Crystal record: Cr2WO6 (P42/mnm)

The starting structure is Materials Project mp-19894.

Method
VASP relaxed the atoms and the lattice in PBE+U, with PBE PAW potentials (O, Cr_pv, W_sv), a 520 eV cutoff, Gaussian smearing of 0.05 eV, U = 3.7 eV on Cr d, U = 6.2 eV on W d and 5×5×3 k-points along the computed cell's own vectors. r2SCAN was run once at that geometry, with no U, from the same starting spins. Its potential for Cr has the 3p shell in the core. The spins are collinear and spin–orbit coupling is left out, so no moment has an orbital part. An atom's moment is the part within a sphere round it, so the atoms' moments needn't add up to the cell's. In a test, such moments on V to Ni lay typically 0.2 to 0.4 μB from measured ordered moments. In a test, a search of spin orders like the one below ended with antiparallel spins for three in four known antiferromagnets, and with parallel ones for seven in eight ferromagnets.

Computing times, on virtual CPUs of a shared Intel Xeon server
Method | k-points | Work | Runs | Total CPU time
PBE+U (VASP) | 5×5×3 | 1 cell of 18 atoms, relaxed | 4 | 21 min
r2SCAN (VASP) | 5×5×3 | 1 cell of 18 atoms, fixed geometry | 1 | 14 min
A total includes any relaxation, mostly from another method's geometry, and further runs for band edges, spin states, other properties or references, whose cells and meshes can differ.

The PBE+U formation energy is against the pure elements, each relaxed by the same method but with no U on Cr or W. It includes the fitted corrections of Wang et al. (2021) that the Materials Project uses: −0.687 eV for each O, −1.999 eV for each Cr and −4.438 eV for each W. In a test on known compounds, such values lay typically 0.05 eV per atom from measured enthalpies, and over 0.18 in one case of ten. It doesn't show whether the crystal is stable against other compounds.

Results
Net spin moment of the 18-atom cell: PBE+U gives 12.00 μB, r2SCAN gives 11.99 μB
Formation energy: PBE+U gives −2.314 eV/atom
Volume: PBE+U gives 10.97 Å³ per atom

In PBE+U the state given has parallel spins, and a gap at the computed k-points. Its spins started with sizes of 4 μB on Cr and 0.6 μB on W. The crystal was first relaxed from a start with parallel spins, and two other patterns of signs were then tried at that geometry. The first state is the one given. The nearest other had antiparallel spins that cancel, and lay 5 meV per atom of Cr above it. So small a difference leaves the true order open. The relaxation kept the symmetry of the atoms and their starting spins. Any distortions of under 0.02 Å were then averaged out.

Structure
The crystal is tetragonal (P42/mnm). Its 18-atom cell in POSCAR format:
Cr2WO6
1.0
4.6571 0 0
0 4.6571 0
0 0 9.1035
O Cr W
12 4 2
Direct
0.2995 0.2995 0.5
0.2005 0.7995 0
0.7995 0.2005 0
0.7005 0.7005 0.5
0.3057 0.3057 0.8398
0.1943 0.8057 0.6602
0.1943 0.8057 0.3398
0.3057 0.3057 0.1602
0.8057 0.1943 0.6602
0.6943 0.6943 0.8398
0.6943 0.6943 0.1602
0.8057 0.1943 0.3398
0.5 0.5 0.3344
0 0 0.1656
0 0 0.8344
0.5 0.5 0.6656
0 0 0.5
0.5 0.5 0

Spin moments in μB, in the same order of atoms:
PBE+U: −0.02 −0.02 −0.02 −0.02 −0.03 −0.03 −0.03 −0.03 −0.03 −0.03 −0.03 −0.03 2.94 2.94 2.94 2.94 0.10 0.10
r2SCAN: 0.00 0.00 0.00 0.00 −0.02 −0.02 −0.02 −0.02 −0.02 −0.02 −0.02 −0.02 2.87 2.87 2.87 2.87 0.13 0.13

Experiment
The measured lattice constant a is 4.57927 Å at 295 K (Gaultois et al., 2015; the middle of 4 reports), while PBE+U gives 4.657 Å. The measured lattice constant c is 8.853 Å (Crystallography Open Database entry 1530909, 1966; the middle of 3 reports), while PBE+U gives 9.103 Å.